Relaxed structures from a DFT study of 3C-SiC (F-43m) with B on 3.7% of the Si sites (1.8×10²¹ cm⁻³); periodic array of neutral dopants, at the undoped r2SCAN lattice

They can include metastable forms, forms that only their symmetry keeps from distorting, and reference structures, such as a clean host or a free molecule. Many lattices were held, and may come from another functional.

A doped cell (BSi26C27), relaxed in r2SCAN on the undoped crystal's lattice:
{"group": "F-43m", "cell": {"a": 13.07}, "sites": [["B", "4a", 0, 0, 0], ["C", "4c", 0.25, 0.25, 0.25], ["C", "16e", 0.0785, 0.0785, 0.9215], ["C", "16e", 0.0833, 0.0833, 0.5833], ["C", "24g", 0.0832, 0.25, 0.75], ["C", "48h", 0.0833, 0.0833, 0.25], ["Si", "16e", 0.1666, 0.1666, 0.3334], ["Si", "16e", 0.1668, 0.1668, 0.6668], ["Si", "24f", 0, 0, 0.3332], ["Si", "48h", 0.0002, 0.1648, 0.8352]]}
